Computed properties of Mg3Mn2HgSe6 (P3m1)

Mg3Mn2HgSe6 was modelled from Mg3Cd2HgS6 (P3m1; itself made from CdS by substitution) by replacing Cd by Mn, then replacing S by Se.

HSE06: hybrid DFT (our DFT code), gave the structure
r2SCAN: meta-GGA DFT (our DFT code), relaxed for itself
MACE-MPA-0: machine-learned potential, relaxed for itself

Computing times, on virtual CPUs of a shared AMD EPYC server
Method | k-points | One run
HSE06 (our DFT code) | 4×4×1 | 1.7 min on 2 CPUs
r2SCAN (our DFT code) | 10×10×2 | 3.3 min on 2 CPUs
r2SCAN+rVV10 (our DFT code) | 10×10×2 | 1.8 min on 2 CPUs
mTASK (VASP) | 10×10×2 | not given
MACE-MPA-0 | n/a | under 1 s on 1 CPU
PBEsol+DMFT (w2dynamics) | 10×10×2 | not given
One run is the wall time to compute the 12-atom cell from scratch, at fixed geometry with those k-points, plus any analysis of its bands, orbitals and charges, which differs between methods. Semilocal runs correct the energies, forces and stresses of HSE06 (our DFT code) for a coarse k-mesh, and a single run's time leaves them out. DMFT's k-points and times are for primitive cells, which can have fewer atoms, and one run covers its bands and all the iterations of its loop.

Spin-orbit coupling is left out of the properties listed below, though the crystal holds Hg. The formation energy's elemental references include antiferromagnetic fcc Mn. The HSE06 k-mesh is coarse, which can put its gap about 0.05 eV off. Bulk Mg3Mn2HgSe6 was computed with parallel spins. At its relaxed geometry under PBEsol, the lower of two antiparallel starts ends about 115 meV per magnetic atom lower, so the moment, gap and stability given are not the ground state's.

Band gap (eV): HSE06 gives 1.55, r2SCAN gives 0.86
Formation energy (eV/atom): HSE06 gives −1.103, r2SCAN gives −1.075, MACE-MPA-0 gives −0.809
Spin moment per atom (μB): HSE06 gives 0.83, r2SCAN gives 0.83
Volume per atom (Å³): HSE06 gives 26.86, r2SCAN gives 26.63, MACE-MPA-0 gives 27.54

PBEsol in our DFT code disagrees on the band gap, giving 0.17 eV. Dynamical mean-field theory (PBEsol+DMFT in w2dynamics; U = 6 eV and J = 0.76 eV on Mn d; a static U of 3 eV on Se p) describes the paramagnet at 600 K. Such results depend on U and J, and a gap is typically 0.6 eV off. The paramagnet is an insulator, whose gap is set by a wide band with few states. It has a gap of about 1.3 eV and unscreened d moments of up to 4.8 μB.

At 0 K, HSE06 finds no imaginary vibration at the zone centre.

The crystal is trigonal (P3m1). Its primitive cell in extended XYZ format, in Å:
12
Lattice="4.2558 0 0 -2.1279 3.6857 0 0 0 20.55" pbc="T T T"
Mg 2.128 1.229 20.536
Mg 2.128 1.229 6.74
Mg 0 0 17.148
Se 0 0 5.943
Se 2.128 1.229 2.572
Se 0 0 12.987
Se 2.128 1.229 9.335
Se 0 0 19.73
Se 2.128 1.229 16.343
Mn 0 0 3.374
Mn 2.128 1.229 13.772
Hg 0 0 10.317